Relaxed structures: CaPbSn2

One point defect at a time was put into CaPbSn2: Sn vacancy (site 1 of 4); Sn vacancy (site 3 of 4). The perfect cell has 24 atoms. Its lattice was held, and the atoms relaxed.

CaPbSn2 (P2/m), relaxed in PBE (VASP):
{"group": "P2/m", "cell": {"a": 6.825, "b": 4.9, "c": 10.744, "beta": 108.1}, "sites": [["Ca", "1a", 0, 0, 0], ["Ca", "2m", 0.332, 0, 0.6601], ["Pb", "1d", 0.5, 0, 0], ["Pb", "2n", 0.1631, 0.5, 0.8306], ["Sn", "1f", 0, 0.5, 0.5], ["Sn", "1h", 0.5, 0.5, 0.5], ["Sn", "2m", 0.1701, 0, 0.3346], ["Sn", "2n", 0.3339, 0.5, 0.1727]]}

A neutral Sn vacancy (site 1 of 4) in CaPbSn2 (P2/m), 24-atom cell, relaxed in PBE (VASP):
23
Lattice="-6.8254 4.9004 -0.0251 -6.8254 -4.9004 -0.0251 3.4502 0 10.2256" pbc="T T T"
Pb -10.228 0.016 -0.006
Pb -3.402 -0.016 0.019
Pb -8.448 -2.45 1.658
Pb -8.59 2.45 1.695
Sn -5.125 2.45 1.761
Sn -6.79 -0.044 3.387
Sn 0.035 0.044 3.412
Ca -10.236 -0.01 3.464
Ca -3.41 0.01 3.489
Sn -5.187 -2.45 4.956
Sn -8.465 -2.45 5.06
Sn -8.465 2.45 5.081
Sn -5.161 2.45 5.08
Ca -6.777 0.004 6.733
Sn -3.398 -0.102 6.794
Ca 0.049 -0.004 6.758
Sn -10.223 0.102 6.769
Sn -5.084 -2.45 8.429
Sn -5.082 2.45 8.44
Pb -1.703 2.45 8.417
Pb -1.693 -2.45 8.542
Ca -3.359 0.032 10.197
Ca -3.359 4.868 10.197

A neutral Sn vacancy (site 3 of 4) in CaPbSn2 (P2/m), 24-atom cell, relaxed in PBE (VASP):
23
Lattice="-6.8254 4.9004 -0.0251 -6.8254 -4.9004 -0.0251 3.4502 0 10.2256" pbc="T T T"
Pb -8.5 -2.444 1.723
Pb -8.5 2.444 1.723
Sn -5.155 -2.478 1.76
Sn -5.155 2.478 1.76
Sn -6.774 0 3.396
Ca -3.422 0 3.41
Ca -10.222 0 3.523
Sn 0.036 0 3.452
Sn -1.712 -2.421 5.121
Sn -1.712 2.421 5.121
Sn -4.998 -2.443 5.151
Sn -4.998 2.443 5.151
Ca -6.813 0 6.66
Ca 0.112 0 6.737
Sn -3.395 0 6.756
Pb -1.71 -2.486 8.445
Sn -5.111 -2.432 8.421
Sn -5.111 2.432 8.421
Pb -1.71 2.486 8.445
Pb -6.802 0 10.143
Ca -3.382 0 10.177
Pb 0.001 0 10.155
Ca 3.408 0 10.199
